Crystal record: MgY2SiN4 (I-42m)

This crystal was built from MgGa2SiN4 (I-42m) by replacing Ga by Y.

How was it computed?
We optimised the atoms and lattice with plane-wave r2SCAN in our DFT code, keeping the symmetry. We then ran the hybrid HSE06 (our DFT code) on the result. For comparison we relaxed it with PBEsol (our DFT code).

Computing times, on virtual CPUs of a shared AMD EPYC server
Method | k-points | One run
r2SCAN (our DFT code) | 8×8×8 | 46 s on 1 CPU
PBEsol (our DFT code) | 8×8×8 | 28 s on 1 CPU
rMGGAC (VASP) | 8×8×8 | not given
r2SCAN+D3(BJ)-ATM (our DFT code) | 8×8×8 | 33 s on 1 CPU
HISS (our DFT code) | 5×5×5 | 39 s on 2 CPUs
HSE06 (our DFT code) | 5×5×5 | 38 s on 2 CPUs
RPA@r2SCAN (VASP) | n/a | not given
One run is the wall time to compute the 8-atom cell from scratch, at fixed geometry with those k-points, plus any analysis of its bands, orbitals and charges, which differs between methods. The RPA's time for a cell covers about twenty starts of its program, on the primitive cell and several k-meshes, which count as one run.

Where are the atoms?
The crystal is tetragonal (I-42m). Its primitive cell in extended XYZ format, in Å:
8
Lattice="-2.5019 2.5019 4.5822 2.5019 -2.5019 4.5822 2.5019 2.5019 -4.5822" pbc="T T T"
N 1.068 -1.068 3.63
N 1.434 1.434 0.953
N -1.068 1.068 3.63
N 1.068 1.068 5.535
Mg 0 0 0
Si 0 0 4.582
Y 2.502 0 2.291
Y 0 2.502 2.291

Y has 4 N at 2.23 Å; Mg has 4 N at 2.24 Å; Si has 4 N at 1.79 Å.

What does the calculation predict?
Property | r2SCAN | HSE06 | PBEsol
Band gap (eV) | 1.69 | 2.36 | 1.22
Formation energy (eV/atom) | −1.334 | n/a | −1.233
Volume per atom (Å³) | 14.34 | n/a | 14.20
Mean static permittivity | 12.3 | n/a | 12.8
Bulk modulus (GPa) | n/a | n/a | 122
Harmonic-mean electron mass (m_e) | 0.309 | n/a | 0.297

In r2SCAN the gap is indirect; the valence edge is mainly N p. The hybrid HISS in our DFT code disagrees on the band gap, giving 3.07 eV.

What is known of its stability?
At 0 K, r2SCAN finds no imaginary vibration at the zone centre, though the machine-learned potential MACE-MPA-0 finds it unstable, with imaginary vibration in a supercell of 64 atoms (down to 44i cm⁻¹). The RPA's numerical error is about 5 meV per atom in a crystal with a clear gap and 15 in one without, or at times three times that, so it doesn't resolve smaller differences. In RPA@r2SCAN (VASP), at the r2SCAN geometry, this crystal's formation energy from the elements is −1.249 eV/atom.